Relaxed structures: Al3P2As

Hydrostatic pressure was applied to Al3P2As. The atoms and the lattice relaxed at each pressure.

Al3P2As (I-4m2), at 1 GPa, relaxed in r2SCAN (VASP):
{"group": "I-4m2", "cell": {"a": 3.903, "c": 16.548}, "sites": [["Al", "2b", 0, 0, 0.5], ["Al", "4e", 0, 0, 0.1628], ["As", "2c", 0, 0.5, 0.25], ["P", "4f", 0, 0.5, 0.5814]]}

Al3P2As (I-4m2), at 1 GPa, relaxed in PBEsol (VASP):
{"group": "I-4m2", "cell": {"a": 3.903, "c": 16.542}, "sites": [["Al", "2b", 0, 0, 0.5], ["Al", "4e", 0, 0, 0.1626], ["As", "2c", 0, 0.5, 0.25], ["P", "4f", 0, 0.5, 0.5813]]}

Al3P2As (I-4m2), at 2 GPa, relaxed in r2SCAN (VASP):
{"group": "I-4m2", "cell": {"a": 3.889, "c": 16.488}, "sites": [["Al", "2b", 0, 0, 0.5], ["Al", "4e", 0, 0, 0.1628], ["As", "2c", 0, 0.5, 0.25], ["P", "4f", 0, 0.5, 0.5814]]}

Al3P2As (I-4m2), at 2 GPa, relaxed in PBEsol (VASP):
{"group": "I-4m2", "cell": {"a": 3.888, "c": 16.479}, "sites": [["Al", "2b", 0, 0, 0.5], ["Al", "4e", 0, 0, 0.1626], ["As", "2c", 0, 0.5, 0.25], ["P", "4f", 0, 0.5, 0.5813]]}

Al3P2As (I-4m2), at 3 GPa, relaxed in r2SCAN (VASP):
{"group": "I-4m2", "cell": {"a": 3.875, "c": 16.43}, "sites": [["Al", "2b", 0, 0, 0.5], ["Al", "4e", 0, 0, 0.1628], ["As", "2c", 0, 0.5, 0.25], ["P", "4f", 0, 0.5, 0.5814]]}

Al3P2As (I-4m2), at 3 GPa, relaxed in PBEsol (VASP):
{"group": "I-4m2", "cell": {"a": 3.874, "c": 16.418}, "sites": [["Al", "2b", 0, 0, 0.5], ["Al", "4e", 0, 0, 0.1626], ["As", "2c", 0, 0.5, 0.25], ["P", "4f", 0, 0.5, 0.5813]]}
